Relaxed structures: NbCoAl2

Shear strain was applied to NbCoAl2 between [110] and [001]. The strain is the decrease of the right angle between them, in hundredths of a radian. Only the atoms relaxed in the strained cells.

NbCoAl2 (P4/mmm), +0.75% shear strain between [110] and [001], spin-polarized, relaxed in PBEsol (VASP):
{"group": "C2/m", "cell": {"a": 5.429, "b": 5.429, "c": 3.824, "beta": 90.43}, "sites": [["Al", "4f", 0.25, 0.25, 0.5], ["Co", "2a", 0, 0, 0], ["Nb", "2b", 0, 0.5, 0]]}

NbCoAl2 (P4/mmm), +1.5% shear strain between [110] and [001], spin-polarized, relaxed in PBEsol (VASP):
{"group": "C2/m", "cell": {"a": 5.429, "b": 5.429, "c": 3.824, "beta": 90.86}, "sites": [["Al", "4f", 0.25, 0.25, 0.5], ["Co", "2a", 0, 0, 0], ["Nb", "2b", 0, 0.5, 0]]}

NbCoAl2 (P4/mmm), +2.25% shear strain between [110] and [001], spin-polarized, relaxed in PBEsol (VASP):
{"group": "C2/m", "cell": {"a": 5.429, "b": 5.429, "c": 3.825, "beta": 91.29}, "sites": [["Al", "4f", 0.25, 0.25, 0.5], ["Co", "2a", 0, 0, 0], ["Nb", "2b", 0, 0.5, 0]]}
